Relaxed structures: Cs3AuO

In Cs3AuO, a fraction x of the Au atoms was replaced by Ag. Every composition used one cell of 10 atoms with 2 of these sites, and the atoms and the lattice relaxed.

Cs3AuO (P63/mmc), relaxed in r2SCAN:
{"group": "P6_3/mmc", "cell": {"a": 7.858, "c": 7.067}, "sites": [["Au", "2d", "1/3", "2/3", 0.75], ["Cs", "6h", 0.1596, 0.3193, 0.25], ["O", "2a", 0, 0, 0]]}

Cs3AuO (P63/mmc), relaxed in PBEsol:
{"group": "P6_3/mmc", "cell": {"a": 7.715, "c": 6.955}, "sites": [["Au", "2d", "1/3", "2/3", 0.75], ["Cs", "6h", 0.1605, 0.3211, 0.25], ["O", "2a", 0, 0, 0]]}

Cs3AuO (P63/mmc), relaxed in r2SCAN+D4:
{"group": "P6_3/mmc", "cell": {"a": 7.806, "c": 7.024}, "sites": [["Au", "2d", "1/3", "2/3", 0.75], ["Cs", "6h", 0.1605, 0.321, 0.25], ["O", "2a", 0, 0, 0]]}

Cs6AgAuO2 (P-6m2), relaxed in PBEsol:
{"group": "P-6m2", "cell": {"a": 7.814, "c": 7.0}, "sites": [["Ag", "1b", 0, 0, 0.5], ["Au", "1c", "1/3", "2/3", 0], ["Cs", "3j", 0.3496, 0.1748, 0], ["Cs", "3k", 0.5078, 0.0156, 0.5], ["O", "2i", "2/3", "1/3", 0.2504]]}

Cs6AgAuO2 (P-6m2), relaxed in r2SCAN+D4:
{"group": "P-6m2", "cell": {"a": 7.903, "c": 7.077}, "sites": [["Ag", "1b", 0, 0, 0.5], ["Au", "1c", "1/3", "2/3", 0], ["Cs", "3j", 0.3497, 0.1748, 0], ["Cs", "3k", 0.5078, 0.0155, 0.5], ["O", "2i", "2/3", "1/3", 0.2504]]}

Cs3AgO (P63/mmc), relaxed in r2SCAN:
{"group": "P6_3/mmc", "cell": {"a": 8.092, "c": 7.167}, "sites": [["Ag", "2d", "1/3", "2/3", 0.75], ["Cs", "6h", 0.1553, 0.3106, 0.25], ["O", "2a", 0, 0, 0]]}

Cs3AgO (P63/mmc), relaxed in PBEsol:
{"group": "P6_3/mmc", "cell": {"a": 7.932, "c": 7.046}, "sites": [["Ag", "2d", "1/3", "2/3", 0.75], ["Cs", "6h", 0.1565, 0.3129, 0.25], ["O", "2a", 0, 0, 0]]}

Cs3AgO (P63/mmc), relaxed in r2SCAN+D4:
{"group": "P6_3/mmc", "cell": {"a": 8.024, "c": 7.13}, "sites": [["Ag", "2d", "1/3", "2/3", 0.75], ["Cs", "6h", 0.1564, 0.3129, 0.25], ["O", "2a", 0, 0, 0]]}
